Relaxed structures: Pt3PdGeSi3

Biaxial strain was applied to Pt3PdGeSi3 in the (100) plane. Positive strain is tensile. Indices refer to the conventional cell of the ordered crystal (Pm). The atoms and the rest of the lattice relaxed, so that the only stress is the imposed one.

Pt3PdGeSi3 (Pm), +1.5% biaxial strain in the (100) plane, relaxed in PBEsol (VASP):
{"group": "Pm", "cell": {"a": 5.521, "b": 3.663, "c": 6.077, "beta": 90.05}, "sites": [["Ge", "1b", 0.8202, 0.5, 0.4116], ["Pd", "1a", 0.4952, 0, 0.3065], ["Pt", "1a", 0.0061, 0, 0.184], ["Pt", "1b", 0.0019, 0.5, 0.8093], ["Pt", "1b", 0.4974, 0.5, 0.7001], ["Si", "1a", 0.1823, 0, 0.5866], ["Si", "1a", 0.6807, 0, 0.917], ["Si", "1b", 0.3162, 0.5, 0.0849]]}

Pt3PdGeSi3 (Pm), +3% biaxial strain in the (100) plane, relaxed in PBEsol (VASP):
{"group": "Pm", "cell": {"a": 5.455, "b": 3.717, "c": 6.166, "beta": 90.07}, "sites": [["Ge", "1b", 0.8196, 0.5, 0.5897], ["Pd", "1a", 0.4942, 0, 0.6948], ["Pt", "1a", 0.004, 0, 0.8162], ["Pt", "1b", 0.0025, 0.5, 0.1915], ["Pt", "1b", 0.4988, 0.5, 0.2982], ["Si", "1a", 0.1852, 0, 0.4111], ["Si", "1a", 0.6817, 0, 0.0841], ["Si", "1b", 0.314, 0.5, 0.9143]]}

Pt3PdGeSi3 (Pm), +4.5% biaxial strain in the (100) plane, relaxed in PBEsol (VASP):
{"group": "Pm", "cell": {"a": 5.389, "b": 3.771, "c": 6.256, "beta": 90.25}, "sites": [["Ge", "1b", 0.8182, 0.5, 0.5912], ["Pd", "1a", 0.4928, 0, 0.6971], ["Pt", "1a", 0.0018, 0, 0.8161], ["Pt", "1b", 0.0031, 0.5, 0.1929], ["Pt", "1b", 0.5004, 0.5, 0.2955], ["Si", "1a", 0.1893, 0, 0.4084], ["Si", "1a", 0.6833, 0, 0.0853], ["Si", "1b", 0.311, 0.5, 0.9134]]}

Pt3PdGeSi3 (Pm), +4.5% biaxial strain in the (100) plane, other dimensions held, relaxed in PBEsol (VASP):
{"group": "Pm", "cell": {"a": 5.6, "b": 3.771, "c": 6.256, "beta": 90.16}, "sites": [["Ge", "1b", 0.8149, 0.5, 0.4096], ["Pd", "1a", 0.4875, 0, 0.3024], ["Pt", "1a", 0.999, 0, 0.1844], ["Pt", "1b", 0.0093, 0.5, 0.8047], ["Pt", "1b", 0.5055, 0.5, 0.7077], ["Si", "1a", 0.1898, 0, 0.5902], ["Si", "1a", 0.6869, 0, 0.9151], ["Si", "1b", 0.3072, 0.5, 0.0859]]}
